Relaxed structures: GaAl2N3

In GaAl2N3, every Ga atom was replaced by B or In. Each began in the structure of GaAl2N3, and the atoms and the lattice relaxed within its symmetry.

BAl2N3 (P3m1), unstable to distortion according to a learned potential, relaxed in PBEsol (VASP):
{"group": "P3m1", "cell": {"a": 2.94, "c": 7.202}, "sites": [["Al", "1b", "1/3", "2/3", 0.9866], ["Al", "1c", "2/3", "1/3", 0.3441], ["B", "1a", 0, 0, 0.6785], ["N", "1a", 0, 0, 0.8895], ["N", "1b", "1/3", "2/3", 0.2455], ["N", "1c", "2/3", "1/3", 0.6058]]}
